Relaxed structures: V

In pure V, a fraction x of the V atoms was replaced by Cr. Every composition used one cell of 4 atoms, and the atoms and the lattice relaxed.

V (Im-3m), relaxed in vdW-DF3-opt2 (Quantum ESPRESSO):
{"group": "Im-3m", "cell": {"a": 2.97}, "sites": [["V", "2a", 0, 0, 0]]}

V3Cr (Fm-3m), relaxed in vdW-DF3-opt2 (Quantum ESPRESSO):
{"group": "Fm-3m", "cell": {"a": 5.858}, "sites": [["Cr", "4a", 0, 0, 0], ["V", "4b", 0, 0, 0.5], ["V", "8c", 0.25, 0.25, 0.25]]}

V3Cr (Fm-3m), relaxed in r2SCAN+rVV10 (VASP):
{"group": "Fm-3m", "cell": {"a": 5.862}, "sites": [["Cr", "4a", 0, 0, 0], ["V", "4b", 0, 0, 0.5], ["V", "8c", 0.25, 0.25, 0.25]]}

VCr (Pm-3m), relaxed in vdW-DF3-opt2 (Quantum ESPRESSO):
{"group": "Pm-3m", "cell": {"a": 2.891}, "sites": [["Cr", "1b", 0.5, 0.5, 0.5], ["V", "1a", 0, 0, 0]]}

VCr (Pm-3m), relaxed in r2SCAN+rVV10 (VASP):
{"group": "Pm-3m", "cell": {"a": 2.889}, "sites": [["Cr", "1b", 0.5, 0.5, 0.5], ["V", "1a", 0, 0, 0]]}

VCr3 (Fm-3m), relaxed in r2SCAN (VASP):
{"group": "Fm-3m", "cell": {"a": 5.711}, "sites": [["Cr", "4a", 0, 0, 0], ["Cr", "8c", 0.25, 0.25, 0.25], ["V", "4b", 0, 0, 0.5]]}

VCr3 (Fm-3m), relaxed in vdW-DF3-opt2 (Quantum ESPRESSO):
{"group": "Fm-3m", "cell": {"a": 5.716}, "sites": [["Cr", "4a", 0, 0, 0], ["Cr", "8c", 0.25, 0.25, 0.25], ["V", "4b", 0, 0, 0.5]]}

VCr3 (Fm-3m), relaxed in r2SCAN+rVV10 (VASP):
{"group": "Fm-3m", "cell": {"a": 5.7}, "sites": [["Cr", "4a", 0, 0, 0], ["Cr", "8c", 0.25, 0.25, 0.25], ["V", "4b", 0, 0, 0.5]]}

Cr (Im-3m), relaxed in vdW-DF3-opt2 (Quantum ESPRESSO):
{"group": "Im-3m", "cell": {"a": 2.828}, "sites": [["Cr", "2a", 0, 0, 0]]}
